Computed properties of NbW2Pt2Al4 (C222)

The starting structure is that of WAl2 (P6_422), with 1/3 of the W replaced by Nb and 1/3 of the Al replaced by Pt in one ordered arrangement.

Our DFT code relaxed the cell in r2SCAN, with our DFT code's soft PAW datasets, plane waves to 500 eV, Gaussian smearing of 0.1 eV. A copy was also relaxed with the hybrid HSE06 (our DFT code), PBEsol (our DFT code) and the machine-learned potential PET-OMAD-S.

Computing times, on virtual CPUs of a shared Intel Xeon server
Method | k-points | One run
r2SCAN (our DFT code) | 7×7×5 | 3.5 min on 1 CPU
r2SCAN (VASP) | 7×7×5 | not given
PBEsol (our DFT code) | 7×7×5 | 2.9 min on 1 CPU
OFR2 (VASP) | 7×7×5 | not given
MS2 (VASP) | 7×7×5 | not given
HSE06 (our DFT code) | 7×7×5 | 3.4 min on 6 CPUs
PET-OMAD-S | n/a | under 1 s on 1 CPU
PBEsol+DMFT (w2dynamics) | 8×8×6 | not given
One run is the wall time to compute the 9-atom cell from scratch, at fixed geometry with those k-points, plus any analysis of its bands, orbitals and charges, which differs between methods. DMFT's k-points and times are for primitive cells, which can have fewer atoms, and one run covers its bands and all the iterations of its loop.

A machine-learned potential finds that this structure, once disturbed, distorts and gains at least 111 meV per atom. HSE06 tends to make a metal's bands too wide and its moments too large, so a GGA is often nearer to measurement. The density of states is a broadened average over interpolated bands, and can be 20% or more from the value at the Fermi level itself. The k-mesh alone can make changes of about 3% in the density of states, so its trend here is hardly resolved. A review of the runs doubts the density of states, as the average over energy may be far from the value at the Fermi level itself, and can even change the other way.

Formation energy (eV/atom): r2SCAN gives −0.209, HSE06 gives −0.224, PBEsol gives −0.198, PET-OMAD-S gives −0.203
Volume per atom (Å³): r2SCAN gives 15.53, HSE06 gives 15.42, PBEsol gives 15.37, PET-OMAD-S gives 15.31
Density of states at E_F (states/eV per atom): r2SCAN gives 0.64, HSE06 gives 0.44, PBEsol gives 0.72
Highest phonon at Γ (cm⁻¹): HSE06 gives 385, PBEsol gives 372, PET-OMAD-S gives 371

It has no band gap in r2SCAN. It has none in HSE06 either. Dynamical mean-field theory (PBEsol+DMFT in w2dynamics; U = 3 eV and J = 0.48 eV on Nb d) describes the paramagnet at 600 K. Such results depend on U and J. The paramagnet is a Fermi liquid. It has a mass enhancement of 1.0 and no large unscreened d moment.

At 0 K, PBEsol finds it unstable, with imaginary vibration at the zone centre (down to 61i cm⁻¹).

data_NbW2Pt2Al4
_symmetry_space_group_name_H-M 'C222'
_symmetry_Int_Tables_number 21
_cell_length_a 4.765
_cell_length_b 8.489
_cell_length_c 6.911
_cell_angle_alpha 90
_cell_angle_beta 90
_cell_angle_gamma 90
loop_
_atom_site_label
_atom_site_fract_x
_atom_site_fract_y
_atom_site_fract_z
Al1 0.2557 0.5848 0.1566
Nb1 0 0.5 0.5
W1 0.25 0.25 0.1705
Pt1 0 0.1561 0.5